Relaxed structures: In3PAsSb

In In3PAsSb, a fraction x of the P atoms was replaced by N. Every composition used one cell of 12 atoms with 2 of these sites, and the atoms and the lattice relaxed.

In3PAsSb (Cm), relaxed in r2SCAN (VASP):
{"group": "Cm", "cell": {"a": 19.031, "b": 4.374, "c": 8.766, "beta": 103.25}, "sites": [["As", "2a", 0.0008, 0, 0.0069], ["As", "2a", 0.1702, 0.5, 0.3252], ["In", "2a", 0.0821, 0.5, 0.0416], ["In", "2a", 0.0963, 0.5, 0.5504], ["In", "2a", 0.2416, 0, 0.8885], ["In", "2a", 0.2512, 0, 0.3555], ["In", "2a", 0.4092, 0.5, 0.1939], ["In", "2a", 0.4207, 0.5, 0.7216], ["P", "2a", 0.1648, 0.5, 0.8437], ["P", "2a", 0.3318, 0, 0.1576], ["Sb", "2a", 0.0029, 0, 0.4959], ["Sb", "2a", 0.3284, 0, 0.6691]]}

In3PAsSb (Cm), relaxed in PBEsol (VASP):
{"group": "Cm", "cell": {"a": 18.941, "b": 4.355, "c": 8.727, "beta": 103.26}, "sites": [["As", "2a", 0.3298, 0, 0.6744], ["As", "2a", 0.4992, 0.5, 0.9928], ["In", "2a", 0.0793, 0, 0.2785], ["In", "2a", 0.091, 0, 0.8062], ["In", "2a", 0.2486, 0.5, 0.6448], ["In", "2a", 0.2585, 0.5, 0.1116], ["In", "2a", 0.4036, 0, 0.449], ["In", "2a", 0.4178, 0, 0.9583], ["P", "2a", 0.1681, 0.5, 0.8428], ["P", "2a", 0.3351, 0, 0.1562], ["Sb", "2a", 0.1717, 0.5, 0.3311], ["Sb", "2a", 0.4972, 0.5, 0.5043]]}

In3PAsSb (Cm), relaxed in vdW-DF (SIESTA):
{"group": "Cm", "cell": {"a": 19.653, "b": 4.513, "c": 9.049, "beta": 103.24}, "sites": [["As", "2a", 0.3299, 0, 0.674], ["As", "2a", 0.4992, 0.5, 0.9937], ["In", "2a", 0.0796, 0, 0.2787], ["In", "2a", 0.0907, 0, 0.8059], ["In", "2a", 0.2488, 0.5, 0.6443], ["In", "2a", 0.2579, 0.5, 0.112], ["In", "2a", 0.4045, 0, 0.449], ["In", "2a", 0.4174, 0, 0.9586], ["P", "2a", 0.1685, 0.5, 0.8424], ["P", "2a", 0.3348, 0, 0.1565], ["Sb", "2a", 0.1713, 0.5, 0.3312], ["Sb", "2a", 0.4975, 0.5, 0.5036]]}

In6PNAs2Sb2 (Cm), relaxed in PBEsol (VASP):
{"group": "Cm", "cell": {"a": 18.485, "b": 4.2, "c": 8.56, "beta": 103.03}, "sites": [["As", "2a", 0.0077, 0, 0.9838], ["As", "2a", 0.3239, 0, 0.677], ["In", "2a", 0.0732, 0, 0.2817], ["In", "2a", 0.1137, 0, 0.8183], ["In", "2a", 0.2383, 0.5, 0.6653], ["In", "2a", 0.2492, 0.5, 0.0826], ["In", "2a", 0.3968, 0, 0.4438], ["In", "2a", 0.4216, 0, 0.9505], ["N", "2a", 0.1713, 0.5, 0.8458], ["P", "2a", 0.3327, 0, 0.1427], ["Sb", "2a", 0.1728, 0.5, 0.3344], ["Sb", "2a", 0.4988, 0.5, 0.5242]]}

In6PNAs2Sb2 (Cm), relaxed in vdW-DF (SIESTA):
{"group": "Cm", "cell": {"a": 19.2, "b": 4.372, "c": 8.875, "beta": 103.03}, "sites": [["As", "2a", 0.0066, 0, 0.9861], ["As", "2a", 0.3244, 0, 0.6775], ["In", "2a", 0.075, 0, 0.2814], ["In", "2a", 0.1114, 0, 0.8165], ["In", "2a", 0.2395, 0.5, 0.6658], ["In", "2a", 0.2491, 0.5, 0.083], ["In", "2a", 0.3978, 0, 0.4445], ["In", "2a", 0.4208, 0, 0.9523], ["N", "2a", 0.1722, 0.5, 0.8452], ["P", "2a", 0.3319, 0, 0.1436], ["Sb", "2a", 0.1726, 0.5, 0.3346], ["Sb", "2a", 0.4987, 0.5, 0.5194]]}

In3NAsSb (Cm), relaxed in PBEsol (VASP):
{"group": "Cm", "cell": {"a": 18.178, "b": 4.004, "c": 8.414, "beta": 102.2}, "sites": [["As", "2a", 0.0021, 0, 0.9922], ["As", "2a", 0.3286, 0, 0.6684], ["In", "2a", 0.0741, 0, 0.2857], ["In", "2a", 0.1141, 0, 0.8349], ["In", "2a", 0.2384, 0.5, 0.6672], ["In", "2a", 0.266, 0.5, 0.0883], ["In", "2a", 0.386, 0, 0.3931], ["In", "2a", 0.4095, 0, 0.9663], ["N", "2a", 0.1759, 0.5, 0.8618], ["N", "2a", 0.33, 0, 0.1322], ["Sb", "2a", 0.1812, 0.5, 0.3335], ["Sb", "2a", 0.4941, 0.5, 0.5266]]}

In3NAsSb (Cm), relaxed in vdW-DF (SIESTA):
{"group": "Cm", "cell": {"a": 18.776, "b": 4.226, "c": 8.699, "beta": 102.33}, "sites": [["As", "2a", 0.1725, 0.5, 0.3298], ["As", "2a", 0.4998, 0.5, 0.0091], ["In", "2a", 0.0906, 0.5, 0.031], ["In", "2a", 0.1106, 0.5, 0.6032], ["In", "2a", 0.2357, 0, 0.9077], ["In", "2a", 0.2597, 0, 0.3319], ["In", "2a", 0.3872, 0.5, 0.1682], ["In", "2a", 0.4242, 0.5, 0.7186], ["N", "2a", 0.1698, 0.5, 0.8637], ["N", "2a", 0.3236, 0, 0.1398], ["Sb", "2a", 0.005, 0, 0.4815], ["Sb", "2a", 0.3214, 0, 0.6655]]}
